Relaxed structures: AgGaO2

In AgGaO2, every Ag atom was replaced by Li, Na, Cu or Au. Each began in the structure of AgGaO2, and the atoms and the lattice relaxed within its symmetry.

LiGaO2 (P63/mmc), unstable to distortion according to a learned potential, relaxed in PBEsol (VASP):
{"group": "P6_3/mmc", "cell": {"a": 2.992, "c": 11.179}, "sites": [["Ga", "2a", 0, 0, 0], ["Li", "2c", "1/3", "2/3", 0.25], ["O", "4f", "1/3", "2/3", 0.0922]]}

NaGaO2 (P63/mmc), unstable to distortion according to a learned potential, relaxed in PBEsol (VASP):
{"group": "P6_3/mmc", "cell": {"a": 3.027, "c": 12.464}, "sites": [["Ga", "2a", 0, 0, 0], ["Na", "2c", "1/3", "2/3", 0.25], ["O", "4f", "1/3", "2/3", 0.0818]]}

AuGaO2 (P63/mmc), held on the lattice of AgGaO2, relaxed in PBEsol (VASP):
{"group": "P6_3/mmc", "cell": {"a": 2.988, "c": 12.344}, "sites": [["Au", "2c", "1/3", "2/3", 0.25], ["Ga", "2a", 0, 0, 0], ["O", "4f", "1/3", "2/3", 0.0813]]}
